Fe2CoNi5 (Pmmm)

The starting structure is that of Ni3Fe (Pm-3m), with 1/6 of the Ni replaced by Co in one ordered arrangement.

PBEsol: plane-wave DFT, gave the structure
SevenNet-0: machine-learned potential, relaxed for itself
r2SCAN: meta-GGA DFT, at the PBEsol geometry

Computing times, on virtual CPUs of a shared Intel Xeon (Granite Rapids) server
Method | k-points | One run
PBEsol | 10×10×5 | 1.9 min on 4 CPUs
r2SCAN | 10×10×5 | 1.7 min on 6 CPUs
SevenNet-0 | n/a | under 1 s on 1 CPU
One run is the wall time to compute the 8-atom cell from scratch, at fixed geometry with those k-points, plus any analysis of its bands, orbitals and charges, which differs between methods.

The density of states is a broadened average over interpolated bands, and can be 20% or more from the value at the Fermi level itself. The spins were started parallel, and another order may lie lower. The k-mesh alone can make changes of about 3% in the density of states, so its trend here is hardly resolved.

The crystal is orthorhombic (Pmmm). Its primitive cell in extended XYZ format, in Å:
8
Lattice="0 0 3.4699 -3.5238 0 0 0 -6.9324 0" pbc="T T T"
Fe 0 -5.215 0
Fe 0 -1.717 0
Co 0 0 1.735
Ni -1.762 -5.203 1.735
Ni -1.762 0 0
Ni -1.762 -1.73 1.735
Ni 0 -3.466 1.735
Ni -1.762 -3.466 0

At 0 K, SevenNet-0 finds no imaginary vibration in a supercell of 32 atoms.

Property | PBEsol | SevenNet-0 | r2SCAN
Formation energy (eV/atom) | −0.074 | −0.027 | n/a
Spin moment per atom (μB) | 1.29 | n/a | 1.41
Volume per atom (Å³) | 10.60 | 11.05 | n/a
Bulk modulus (GPa) | 226 | 168 | n/a
Density of states at E_F (states/eV per atom) | 0.65 | n/a | 0.40
Shear modulus (GPa) | 115 | 52 | n/a

It has no band gap in PBEsol.